Relaxed structures: BaZnO2

In BaZnO2, a fraction x of the Ba atoms was replaced by Sr. Every composition used one cell of 12 atoms with 3 of these sites, and the atoms and the lattice relaxed.

Ba2SrZn3O6 (C2), relaxed in HSE06:
{"group": "C2", "cell": {"a": 10.074, "b": 5.837, "c": 6.64, "beta": 91.2}, "sites": [["Ba", "4c", 0.1727, 0.1718, 0.3276], ["O", "4c", 0.0606, 0.3747, 0.7242], ["O", "4c", 0.1496, 0.7246, 0.3711], ["O", "4c", 0.1974, 0.9026, 0.952], ["Sr", "2a", 0, 0.6556, 0], ["Zn", "2b", 0, 0.5859, 0.5], ["Zn", "4c", 0.2084, 0.2056, 0.8366]]}

Ba2SrZn3O6 (C2), relaxed in PBEsol:
{"group": "C2", "cell": {"a": 10.001, "b": 5.799, "c": 6.589, "beta": 91.29}, "sites": [["Ba", "4c", 0.1727, 0.172, 0.8279], ["O", "4c", 0.06, 0.3752, 0.2244], ["O", "4c", 0.1497, 0.7258, 0.8705], ["O", "4c", 0.1969, 0.9012, 0.4517], ["Sr", "2b", 0, 0.655, 0.5], ["Zn", "2a", 0, 0.5884, 0], ["Zn", "4c", 0.2073, 0.2042, 0.3367]]}

SrZnO2 (P3121), relaxed in HSE06:
{"group": "P3_121", "cell": {"a": 5.686, "c": 6.537}, "sites": [["O", "6c", 0.096, 0.6853, 0.9445], ["Sr", "3a", 0, 0.3491, "2/3"], ["Zn", "3b", 0, 0.4074, "1/6"]]}

SrZnO2 (P3121), relaxed in PBEsol:
{"group": "P3_121", "cell": {"a": 5.653, "c": 6.493}, "sites": [["O", "6c", 0.0949, 0.6848, 0.9447], ["Sr", "3a", 0, 0.3493, "2/3"], ["Zn", "3b", 0, 0.4051, "1/6"]]}
